Computed properties of AuAsPF (P3m1)

AuAsPF was derived from AuSbPF (P3m1; itself made from BeO by substitution) by replacing Sb by As.

How was it computed?
Quantum ESPRESSO relaxed the cell in PBE+D3(BJ), with GBRV 1.5 ultrasoft PBE pseudopotentials, cutoffs of 45 Ry for the orbitals and 360 Ry for the density, and Gaussian smearing of 0.1 eV.

Computing times, on virtual CPUs of a shared server
Method | k-points | One run
PBE+D3(BJ) (Quantum ESPRESSO) | 11×11×6 | 1.9 min on 2 CPUs
One run is the wall time to compute the 4-atom cell from scratch, at fixed geometry with those k-points, plus any analysis of its bands, orbitals and charges, which differs between methods.

A machine-learned potential finds that this structure, once disturbed, distorts and gains at least 267 meV per atom. The density of states is a broadened average over interpolated bands, and can be 20% or more from the value at the Fermi level itself. The formation energy's elemental references include orthorhombic P. The Fermi velocity is from interpolated bands, which at times puts it 10 to 20% too low.

Where are the atoms?
The crystal is trigonal (P3m1). Its primitive cell in fractional coordinates:
a, b, c = 4.055, 4.055, 5.805 Å; α, β, γ = 90°, 90°, 120°
F 0.6667 0.3333 0.9282
P 0.3333 0.6667 0.3838
As 0.3333 0.6667 0.9961
Au 0.6667 0.3333 0.4469

What does the calculation predict?
Property | PBE+D3(BJ)
Formation energy (eV/atom) | −0.122
Volume per atom (Å³) | 20.67
Density of states at E_F (states/eV per atom) | 0.60
Mean Fermi velocity (10⁵ m/s) | 3.8

It has no band gap in PBE+D3(BJ).